Cu12Sn3Sb (Pmm2)

The starting structure is that of Cu3Sn (Pmmn), with 1/4 of the Sn replaced by Sb in one ordered arrangement.

The geometry is from r2SCAN (VASP, 500 eV cutoff) under symmetry constraints. Values from PBE (VASP) and the machine-learned potential PET-OMat-S follow a separate relaxation.

Computing times, on virtual CPUs of a shared server
Method | k-points | One run
r2SCAN (VASP) | 5×4×6 | not given
r2SCAN (GPAW) | 5×4×6 | 20 min on 8 CPUs
PBE (VASP) | 5×4×6 | not given
PET-OMat-S | n/a | under 1 s on 1 CPU
One run is the wall time to compute the 16-atom cell from scratch, at fixed geometry with those k-points, plus any analysis of its bands, orbitals and charges, which differs between methods.

The density of states is a broadened average over interpolated bands, and can be 20% or more from the value at the Fermi level itself. The k-mesh alone can make changes of about 3% in the density of states, so its trend here is hardly resolved.

Orthorhombic, Pmm2 (No. 25), with a = 5.454 Å, b = 8.521 Å, c = 4.882 Å
Cu 2g (0, 0.251, 0.707), 2e (0.251, 0, 0.847), 4i (0.255, 0.250, 0.151), 1c (1/2, 0, 0.301), 2f (0.246, 1/2, 0.847), 1d (1/2, 1/2, 0.294)
Sn 2h (1/2, 0.251, 0.655), 1b (0, 1/2, 0.346)
Sb 1a (0, 0, 0.343)

At 0 K, PET-OMat-S finds no imaginary vibration in a supercell of 64 atoms. In r2SCAN it is unstable against its elements.

Property | r2SCAN | PBE | PET-OMat-S
Formation energy (eV/atom) | 0.041 | 0.018 | 0.015
Volume per atom (Å³) | 14.18 | 14.77 | 14.60
Bulk modulus (GPa) | n/a | n/a | 100
Density of states within 0.4 eV of E_F (states/eV per atom) | 0.23 | 0.25 | n/a

It has no band gap in r2SCAN.